Relaxed structures: PtNiGa2

Biaxial strain was applied to PtNiGa2 in the (001) plane. Positive strain is tensile. The atoms and the rest of the lattice relaxed, so that the only stress is the imposed one.

PtNiGa2 (P4/mmm), -1.2% biaxial strain in the (001) plane, relaxed in PBEsol (VASP):
{"group": "P4/mmm", "cell": {"a": 2.98, "c": 5.983}, "sites": [["Ga", "2h", 0.5, 0.5, 0.2722], ["Ni", "1b", 0, 0, 0.5], ["Pt", "1a", 0, 0, 0]]}

PtNiGa2 (P4/mmm), +1.2% biaxial strain in the (001) plane, relaxed in PBEsol (VASP):
{"group": "P4/mmm", "cell": {"a": 3.052, "c": 5.73}, "sites": [["Ga", "2h", 0.5, 0.5, 0.2699], ["Ni", "1b", 0, 0, 0.5], ["Pt", "1a", 0, 0, 0]]}

PtNiGa2 (P4/mmm), +2.4% biaxial strain in the (001) plane, relaxed in PBEsol (VASP):
{"group": "P4/mmm", "cell": {"a": 3.088, "c": 5.63}, "sites": [["Ga", "2h", 0.5, 0.5, 0.2685], ["Ni", "1b", 0, 0, 0.5], ["Pt", "1a", 0, 0, 0]]}

PtNiGa2 (P4/mmm), +2.4% biaxial strain in the (001) plane, other dimensions held, relaxed in PBEsol (VASP):
{"group": "P4/mmm", "cell": {"a": 3.088, "c": 5.851}, "sites": [["Ga", "2h", 0.5, 0.5, 0.2688], ["Ni", "1b", 0, 0, 0.5], ["Pt", "1a", 0, 0, 0]]}
